Relaxed structures: In7GaP7As

In In7GaP7As, one P atom in 14 (site 5 of 7) was replaced by Si or S. All runs used one cell of 32 atoms, in which the atoms and the lattice relaxed.

In7GaP7As (Pm), relaxed in r2SCAN+SOC (our DFT code):
{"group": "Pm", "cell": {"a": 7.19, "b": 4.14, "c": 13.621, "beta": 90.02}, "sites": [["As", "1b", 0.3487, 0.5, 0.8104], ["Ga", "1b", 0.671, 0.5, 0.7475], ["In", "1a", 0.1613, 0, 0.7473], ["In", "1a", 0.1648, 0, 0.2513], ["In", "1a", 0.8306, 0, 0.9941], ["In", "1a", 0.8307, 0, 0.5037], ["In", "1b", 0.3348, 0.5, 0.0032], ["In", "1b", 0.3368, 0.5, 0.5012], ["In", "1b", 0.6687, 0.5, 0.2498], ["P", "1a", 0.1623, 0, 0.0628], ["P", "1a", 0.1665, 0, 0.5607], ["P", "1a", 0.8192, 0, 0.8045], ["P", "1a", 0.832, 0, 0.3159], ["P", "1b", 0.3356, 0.5, 0.3132], ["P", "1b", 0.6672, 0.5, 0.5719], ["P", "1b", 0.6697, 0.5, 0.0624]]}

In7GaP7As (Pm), relaxed in HSE06 (our DFT code):
{"group": "Pm", "cell": {"a": 7.19, "b": 4.141, "c": 13.611, "beta": 90.03}, "sites": [["As", "1b", 0.3481, 0.5, 0.8104], ["Ga", "1b", 0.6712, 0.5, 0.7476], ["In", "1a", 0.1612, 0, 0.7472], ["In", "1a", 0.1649, 0, 0.2514], ["In", "1a", 0.8307, 0, 0.9945], ["In", "1a", 0.8309, 0, 0.5036], ["In", "1b", 0.3347, 0.5, 0.0034], ["In", "1b", 0.3366, 0.5, 0.5013], ["In", "1b", 0.6686, 0.5, 0.25], ["P", "1a", 0.1624, 0, 0.0628], ["P", "1a", 0.1665, 0, 0.5606], ["P", "1a", 0.8198, 0, 0.8047], ["P", "1a", 0.832, 0, 0.3156], ["P", "1b", 0.3355, 0.5, 0.3131], ["P", "1b", 0.6673, 0.5, 0.5713], ["P", "1b", 0.6695, 0.5, 0.0624]]}

In7GaP7As (Pm), relaxed in LDA (CP2K):
{"group": "Pm", "cell": {"a": 7.11, "b": 4.095, "c": 13.48, "beta": 90.02}, "sites": [["As", "1b", 0.3485, 0.5, 0.8106], ["Ga", "1b", 0.6715, 0.5, 0.7477], ["In", "1a", 0.161, 0, 0.7472], ["In", "1a", 0.1648, 0, 0.2514], ["In", "1a", 0.8305, 0, 0.5035], ["In", "1a", 0.8308, 0, 0.9939], ["In", "1b", 0.3346, 0.5, 0.0034], ["In", "1b", 0.337, 0.5, 0.5011], ["In", "1b", 0.6689, 0.5, 0.2496], ["P", "1a", 0.1619, 0, 0.0631], ["P", "1a", 0.1664, 0, 0.5606], ["P", "1a", 0.8191, 0, 0.8044], ["P", "1a", 0.8319, 0, 0.3159], ["P", "1b", 0.3358, 0.5, 0.3132], ["P", "1b", 0.6673, 0.5, 0.572], ["P", "1b", 0.6698, 0.5, 0.0623]]}

Si substituting for P (site 5 of 7) in In7GaP7As (Pm), 1 in 14, relaxed in r2SCAN (our DFT code):
32
Lattice="0 -8.234 0 -7.2224 -4.117 0.0034 0.0064 4.117 -13.7067" pbc="T T T"
In -4.795 -6.184 -13.647
In -4.795 -2.05 -13.647
P -6.06 -4.117 -12.851
P -2.384 -2.061 -12.847
P -6.06 0 -12.822
P -2.384 2.061 -12.847
In -2.379 -6.179 -10.298
In -6.037 -4.117 -10.284
In -2.379 -2.055 -10.298
In -6.034 -8.234 -10.248
P -4.774 -6.162 -9.43
P -1.217 -4.117 -9.383
P -4.774 -2.072 -9.43
P -1.198 0 -9.363
In -4.766 -6.188 -6.873
In -4.766 -2.046 -6.873
In -1.213 -4.117 -6.823
In -1.219 0 -6.791
Si -6.033 -8.234 -5.986
P -6.012 -4.117 -6.015
P -2.41 -6.166 -5.86
P -2.41 -2.068 -5.86
In -6.075 -8.234 -3.463
Ga -2.382 -6.169 -3.459
In -6.053 -4.117 -3.469
Ga -2.382 -2.065 -3.459
P -1.314 -4.117 -2.653
P -1.299 0 -2.683
As -4.696 -6.175 -2.564
As -4.696 -2.059 -2.564
In -1.22 -8.234 -0.089
In -1.237 -4.117 -0.082

Si substituting for P (site 5 of 7) in In7GaP7As (Pm), 1 in 14, relaxed in PBEsol (our DFT code):
32
Lattice="0 -8.1938 0 -7.1899 -4.0969 0.0038 0.0072 4.0969 -13.6391" pbc="T T T"
In -4.774 -6.156 -13.573
In -4.774 -2.038 -13.573
P -6.036 -4.097 -12.788
P -2.371 -2.052 -12.785
P -6.036 0 -12.753
P -2.371 2.052 -12.785
In -6.006 -8.194 -10.191
In -2.365 -6.149 -10.248
In -6.01 -4.097 -10.234
In -2.365 -2.045 -10.248
P -4.749 -6.131 -9.384
P -4.749 -2.063 -9.384
P -1.211 -4.097 -9.334
P -1.191 0 -9.316
In -4.744 -6.158 -6.839
In -1.21 -4.097 -6.789
In -4.744 -2.036 -6.839
In -1.212 0 -6.757
Si -6.007 -8.194 -5.958
P -5.983 -4.097 -5.987
P -2.399 -6.136 -5.834
P -2.399 -2.058 -5.834
In -6.027 -4.097 -3.454
In -6.051 -8.194 -3.443
Ga -2.367 -6.14 -3.442
Ga -2.367 -2.054 -3.442
P -1.291 0 -2.671
P -1.307 -4.097 -2.641
As -4.675 -6.146 -2.548
As -4.675 -2.048 -2.548
In -1.214 -8.194 -0.092
In -1.233 -4.097 -0.084

Si substituting for P (site 5 of 7) in In7GaP7As (Pm), 1 in 14, relaxed in r2SCAN+SOC (our DFT code):
32
Lattice="0 -8.2325 0 -7.2196 -4.1163 0.0034 0.0065 4.1163 -13.7011" pbc="T T T"
In -4.793 -6.183 -13.641
In -4.793 -2.049 -13.641
P -6.058 -4.116 -12.846
P -2.383 -2.061 -12.842
P -6.057 0 -12.817
P -2.383 2.061 -12.842
In -2.378 -6.178 -10.293
In -6.034 -4.116 -10.28
In -2.378 -2.055 -10.293
In -6.031 -8.233 -10.243
P -4.772 -6.161 -9.426
P -1.216 -4.116 -9.379
P -4.772 -2.072 -9.426
P -1.198 0 -9.359
In -4.765 -6.188 -6.869
In -4.765 -2.045 -6.869
In -1.214 -4.116 -6.82
In -1.218 0 -6.788
Si -6.032 -8.233 -5.985
P -6.009 -4.116 -6.013
P -2.409 -6.165 -5.859
P -2.409 -2.067 -5.859
In -6.073 -8.233 -3.462
Ga -2.38 -6.168 -3.457
In -6.05 -4.116 -3.468
Ga -2.38 -2.064 -3.457
P -1.313 -4.116 -2.652
P -1.298 0 -2.681
As -4.695 -6.174 -2.563
As -4.695 -2.058 -2.563
In -1.219 -8.233 -0.089
In -1.236 -4.116 -0.082

Si substituting for P (site 5 of 7) in In7GaP7As (Pm), 1 in 14, relaxed in HSE06 (our DFT code):
32
Lattice="0 -8.2722 0 -7.186 -4.1361 0.0026 0.0049 4.1361 -13.6966" pbc="T T T"
In -4.772 -6.214 -13.635
In -4.772 -2.058 -13.635
P -6.02 -4.136 -12.846
P -2.363 -2.071 -12.838
P -6.02 0 -12.812
P -2.363 2.071 -12.838
In -2.369 -6.209 -10.289
In -6.005 -4.136 -10.283
In -2.369 -2.064 -10.289
In -5.998 -8.272 -10.24
P -4.762 -6.188 -9.427
P -1.217 -4.136 -9.38
P -4.762 -2.084 -9.427
P -1.2 0 -9.362
In -4.763 -6.205 -6.872
In -4.763 -2.068 -6.872
In -1.218 -4.136 -6.827
In -1.212 0 -6.793
Si -5.985 -8.272 -5.973
P -5.978 -4.136 -6.011
P -2.394 -6.199 -5.863
P -2.394 -2.074 -5.863
Ga -2.368 -6.2 -3.452
In -6.017 -4.136 -3.466
Ga -2.368 -2.072 -3.452
In -6.038 -8.272 -3.447
P -1.29 0 -2.676
As -4.683 -6.202 -2.562
P -1.308 -4.136 -2.648
As -4.683 -2.07 -2.562
In -1.211 -8.272 -0.084
In -1.228 -4.136 -0.077

Si substituting for P (site 5 of 7) in In7GaP7As (Pm), 1 in 14, relaxed in LDA (CP2K):
32
Lattice="0 -8.1369 0 -7.139 -4.0684 0.0034 0.0064 4.0684 -13.5602" pbc="T T T"
In -4.74 -6.113 -13.498
In -4.74 -2.024 -13.498
P -5.993 -4.068 -12.713
P -2.354 -2.038 -12.71
P -5.992 0 -12.679
P -2.354 2.038 -12.71
In -2.349 -6.106 -10.19
In -5.968 -4.068 -10.175
In -2.349 -2.03 -10.19
In -5.964 -8.137 -10.134
P -4.716 -6.089 -9.327
P -1.203 -4.068 -9.279
P -4.716 -2.048 -9.327
P -1.184 0 -9.261
In -4.711 -6.118 -6.799
In -1.199 -4.068 -6.75
In -4.711 -2.019 -6.799
In -1.205 0 -6.719
P -5.94 -4.068 -5.953
Si -5.964 -8.137 -5.924
P -2.382 -6.092 -5.799
P -2.382 -2.044 -5.799
In -6.009 -8.137 -3.428
Ga -2.352 -6.097 -3.421
In -5.986 -4.068 -3.435
Ga -2.352 -2.04 -3.421
P -1.283 0 -2.656
P -1.298 -4.068 -2.626
As -4.645 -6.104 -2.534
As -4.645 -2.033 -2.534
In -1.203 -8.137 -0.094
In -1.222 -4.068 -0.085

S substituting for P (site 5 of 7) in In7GaP7As (Pm), 1 in 14, relaxed in r2SCAN (our DFT code):
32
Lattice="0 -8.3972 0 -7.173 -4.1986 -0.0019 -0.0035 4.1986 -13.5523" pbc="T T T"
In -4.781 -6.295 -13.53
In -4.781 -2.103 -13.53
P -6.004 -4.199 -12.723
P -2.367 -2.099 -12.724
P -5.999 0 -12.723
P -2.367 2.099 -12.724
In -6 -8.397 -10.159
In -2.386 -6.296 -10.173
In -6.003 -4.199 -10.159
In -2.386 -2.101 -10.173
P -4.795 -6.299 -9.315
P -1.225 -4.199 -9.264
P -4.795 -2.098 -9.315
P -1.232 0 -9.292
In -4.716 -6.228 -6.768
In -4.716 -2.169 -6.768
In -1.315 -4.199 -6.713
In -1.226 0 -6.743
S -5.974 -8.397 -5.967
P -5.992 -4.199 -5.936
P -2.367 -6.324 -5.774
P -2.367 -2.074 -5.774
Ga -2.29 -6.312 -3.367
In -6.027 -4.199 -3.382
Ga -2.29 -2.086 -3.367
In -6.023 -8.397 -3.321
P -1.328 -4.199 -2.68
P -1.315 0 -2.653
As -4.658 -6.292 -2.613
As -4.658 -2.105 -2.613
In -1.22 -8.397 -0.082
In -1.222 -4.199 -0.093

S substituting for P (site 5 of 7) in In7GaP7As (Pm), 1 in 14, relaxed in PBEsol (our DFT code):
32
Lattice="0 -8.3086 0 -7.1822 -4.1543 0.0021 0.004 4.1543 -13.5028" pbc="T T T"
In -4.782 -6.229 -13.461
In -4.782 -2.08 -13.461
P -6.013 -4.154 -12.667
P -2.373 -2.075 -12.676
P -6.008 0 -12.667
P -2.373 2.075 -12.676
In -5.993 -8.309 -10.115
In -2.38 -6.231 -10.135
In -5.996 -4.154 -10.114
In -2.38 -2.077 -10.135
P -4.777 -6.233 -9.278
P -4.777 -2.076 -9.278
P -1.21 0 -9.268
P -1.205 -4.154 -9.244
In -4.712 -6.158 -6.743
In -1.302 -4.154 -6.712
In -4.712 -2.15 -6.743
In -1.215 0 -6.736
S -5.984 -8.309 -5.948
P -6.008 -4.154 -5.905
P -2.364 -6.256 -5.761
P -2.364 -2.053 -5.761
Ga -2.324 -6.242 -3.365
In -6.052 -4.154 -3.369
Ga -2.324 -2.067 -3.365
In -6.035 -8.309 -3.324
P -1.314 -4.154 -2.659
As -4.671 -6.221 -2.589
As -4.671 -2.087 -2.589
P -1.31 0 -2.629
In -1.217 -8.309 -0.064
In -1.218 -4.154 -0.078

S substituting for P (site 5 of 7) in In7GaP7As (Pm), 1 in 14, relaxed in r2SCAN+SOC (our DFT code):
32
Lattice="0 -8.3966 0 -7.1694 -4.1983 -0.002 -0.0036 4.1983 -13.5458" pbc="T T T"
In -4.779 -6.294 -13.524
In -4.779 -2.103 -13.524
P -6.002 -4.198 -12.717
P -2.366 -2.099 -12.719
P -5.996 0 -12.717
P -2.366 2.099 -12.719
In -5.997 -8.397 -10.154
In -2.385 -6.296 -10.169
In -6.001 -4.198 -10.154
In -2.385 -2.101 -10.169
P -4.793 -6.299 -9.311
P -1.225 -4.198 -9.26
P -4.793 -2.098 -9.311
P -1.232 0 -9.288
In -4.714 -6.228 -6.764
In -4.714 -2.168 -6.764
In -1.314 -4.198 -6.708
In -1.226 0 -6.74
S -5.971 -8.397 -5.963
P -5.988 -4.198 -5.933
P -2.366 -6.323 -5.772
P -2.366 -2.073 -5.772
Ga -2.287 -6.311 -3.364
In -6.024 -4.198 -3.381
Ga -2.287 -2.085 -3.364
In -6.02 -8.397 -3.318
P -1.328 -4.198 -2.679
P -1.314 0 -2.652
As -4.656 -6.291 -2.613
As -4.656 -2.105 -2.613
In -1.22 -8.397 -0.083
In -1.222 -4.198 -0.093

S substituting for P (site 5 of 7) in In7GaP7As (Pm), 1 in 14, relaxed in HSE06 (our DFT code):
32
Lattice="0 -8.3521 0 -7.1941 -4.176 0.0009 0.0018 4.176 -13.5795" pbc="T T T"
In -4.789 -6.263 -13.543
In -4.789 -2.089 -13.543
P -6.024 -4.176 -12.745
P -2.376 -2.088 -12.742
P -6.018 0 -12.735
P -2.376 2.088 -12.742
In -6.005 -8.352 -10.171
In -2.385 -6.259 -10.189
In -6.008 -4.176 -10.179
In -2.385 -2.093 -10.189
P -4.79 -6.263 -9.329
P -1.21 -4.176 -9.283
P -4.79 -2.089 -9.329
P -1.217 0 -9.316
In -4.735 -6.205 -6.78
In -4.735 -2.147 -6.78
In -1.22 0 -6.768
In -1.296 -4.176 -6.732
S -5.995 -8.352 -5.958
P -6.008 -4.176 -5.954
P -2.381 -6.285 -5.807
P -2.381 -2.067 -5.807
Ga -2.324 -6.276 -3.397
In -6.047 -4.176 -3.405
Ga -2.324 -2.076 -3.397
In -6.041 -8.352 -3.338
P -1.314 -4.176 -2.675
As -4.68 -6.256 -2.602
As -4.68 -2.096 -2.602
P -1.305 0 -2.648
In -1.222 -8.352 -0.07
In -1.227 -4.176 -0.083

S substituting for P (site 5 of 7) in In7GaP7As (Pm), 1 in 14, relaxed in LDA (CP2K):
32
Lattice="0 -8.2847 0 -7.1049 -4.1424 -0.0014 -0.0026 4.1424 -13.4143" pbc="T T T"
In -4.736 -6.21 -13.383
In -4.736 -2.075 -13.383
P -5.949 -4.142 -12.587
P -2.346 -2.069 -12.597
P -5.942 0 -12.588
P -2.346 2.069 -12.597
In -5.938 -8.285 -10.053
In -2.361 -6.213 -10.073
In -5.942 -4.142 -10.051
In -2.361 -2.072 -10.073
P -4.741 -6.215 -9.219
P -1.208 -4.142 -9.177
P -4.741 -2.07 -9.219
P -1.214 0 -9.202
In -4.669 -6.144 -6.7
In -1.3 -4.142 -6.656
In -4.669 -2.14 -6.7
In -1.213 0 -6.684
S -5.92 -8.285 -5.913
P -5.941 -4.142 -5.87
P -2.343 -6.24 -5.714
P -2.343 -2.045 -5.714
In -5.965 -8.285 -3.308
Ga -2.282 -6.225 -3.335
In -5.976 -4.142 -3.347
Ga -2.282 -2.06 -3.335
As -4.617 -6.206 -2.579
P -1.309 -4.142 -2.649
As -4.617 -2.079 -2.579
P -1.301 0 -2.618
In -1.205 -8.285 -0.074
In -1.205 -4.142 -0.089
